Relaxed structures: MgCl2

One point defect at a time was put into strained MgCl2: Mg vacancy; Cl vacancy; Li interstitial. The perfect cell has 27 atoms. Its lattice was held, and the atoms relaxed.

MgCl2 (P-3m1), under +1% of biaxial strain in the (0001) plane, relaxed in r2SCAN+D3(BJ) (our DFT code):
{"group": "P-3m1", "cell": {"a": 3.693, "c": 5.757}, "sites": [["Cl", "2d", "1/3", "2/3", 0.2328], ["Mg", "1a", 0, 0, 0]]}

A neutral Mg vacancy in MgCl2 (P-3m1), under +1% of biaxial strain in the (0001) plane, 27-atom cell, spin-polarized, relaxed in rVV10 (VASP):
{"group": "R-3m", "cell": {"a": 11.08, "c": 17.195}, "sites": [["Cl", "18h", 0.107, 0.5535, 0.744], ["Cl", "18h", 0.1104, 0.2208, 0.747], ["Cl", "18h", 0.1111, 0.5555, 0.0792], ["Mg", "6c", 0, 0, 0.3319], ["Mg", "18f", 0, 0.3316, 0]]}

A neutral Mg vacancy in MgCl2 (P-3m1), under +1% of biaxial strain in the (0001) plane, 27-atom cell, spin-polarized, relaxed in r2SCAN+D3(BJ) (our DFT code):
{"group": "R-3m", "cell": {"a": 11.08, "c": 17.271}, "sites": [["Cl", "18h", 0.1063, 0.5531, 0.7414], ["Cl", "18h", 0.1103, 0.2206, 0.7456], ["Cl", "18h", 0.1109, 0.2219, 0.411], ["Mg", "6c", 0, 0, 0.3316], ["Mg", "18f", 0, 0.3331, 0]]}

A neutral Cl vacancy in MgCl2 (P-3m1), under +1% of biaxial strain in the (0001) plane, 27-atom cell, spin-polarized, relaxed in rVV10 (VASP):
{"group": "R3m", "cell": {"a": 11.08, "c": 17.195}, "sites": [["Cl", "3a", 0, 0, 0.476], ["Cl", "3a", 0, 0, 0.809], ["Cl", "9b", 0.2214, 0.4427, 0.9695], ["Cl", "9b", 0.2216, 0.1108, 0.968], ["Cl", "9b", 0.2218, 0.4437, 0.3009], ["Cl", "18c", 0.0021, 0.335, 0.8095], ["Mg", "9b", 0.1085, 0.217, 0.2228], ["Mg", "9b", 0.1111, 0.2221, 0.8884], ["Mg", "9b", 0.1111, 0.2221, 0.5554]]}

A neutral Cl vacancy in MgCl2 (P-3m1), under +1% of biaxial strain in the (0001) plane, 27-atom cell, spin-polarized, relaxed in r2SCAN+D3(BJ) (our DFT code):
{"group": "R3m", "cell": {"a": 11.08, "c": 17.271}, "sites": [["Cl", "3a", 0, 0, 0.4778], ["Cl", "3a", 0, 0, 0.8108], ["Cl", "9b", 0.2215, 0.4429, 0.9678], ["Cl", "9b", 0.2216, 0.1108, 0.9663], ["Cl", "9b", 0.2218, 0.4435, 0.2993], ["Cl", "18c", 0.002, 0.3351, 0.8113], ["Mg", "9b", 0.1084, 0.2169, 0.2228], ["Mg", "9b", 0.1111, 0.2221, 0.5555], ["Mg", "9b", 0.1111, 0.2221, 0.8884]]}

A neutral Li interstitial in MgCl2 (P-3m1), under +1% of biaxial strain in the (0001) plane, 27-atom cell, relaxed in rVV10 (VASP):
{"group": "R-3m", "cell": {"a": 11.08, "c": 17.195}, "sites": [["Cl", "18h", 0.1049, 0.5525, 0.4168], ["Cl", "18h", 0.1077, 0.2153, 0.4106], ["Cl", "18h", 0.1109, 0.2218, 0.0807], ["Li", "3b", 0, 0, 0.5], ["Mg", "3a", 0, 0, 0], ["Mg", "6c", 0, 0, 0.3153], ["Mg", "18f", 0, 0.3289, 0]]}

A neutral Li interstitial in MgCl2 (P-3m1), under +1% of biaxial strain in the (0001) plane, 27-atom cell, relaxed in r2SCAN+D3(BJ) (our DFT code):
{"group": "R-3m", "cell": {"a": 11.08, "c": 17.271}, "sites": [["Cl", "18h", 0.1055, 0.5527, 0.4149], ["Cl", "18h", 0.1073, 0.2146, 0.4093], ["Cl", "18h", 0.1109, 0.2218, 0.0789], ["Li", "3b", 0, 0, 0.5], ["Mg", "3a", 0, 0, 0], ["Mg", "6c", 0, 0, 0.3168], ["Mg", "18f", 0, 0.3292, 0]]}
